Relaxed structures: YNbO4

In YNbO4, every Y atom was replaced by Al, Sc, La or Lu. Each began in the structure of YNbO4, and the atoms and the lattice relaxed within its symmetry.

LaNbO4 (Pmc21), unstable to distortion according to a learned potential, relaxed in PBE (VASP):
{"group": "Pmc2_1", "cell": {"a": 3.517, "b": 6.095, "c": 7.691}, "sites": [["La", "2a", 0, 0.1226, 0.3118], ["Nb", "2b", 0.5, 0.386, 0.6908], ["O", "2a", 0, 0.1632, 0.6097], ["O", "2a", 0, 0.4478, 0.1442], ["O", "2b", 0.5, 0.1679, 0.8598], ["O", "2b", 0.5, 0.389, 0.3837]]}

LaNbO4 (Pmc21), held on the lattice of YNbO4, relaxed in PBE (VASP):
{"group": "Pmc2_1", "cell": {"a": 3.441, "b": 5.654, "c": 7.698}, "sites": [["La", "2a", 0, 0.0754, 0.3385], ["Nb", "2b", 0.5, 0.4279, 0.6763], ["O", "2a", 0, 0.2093, 0.62], ["O", "2a", 0, 0.3711, 0.1259], ["O", "2b", 0.5, 0.2027, 0.8551], ["O", "2b", 0.5, 0.3659, 0.3842]]}
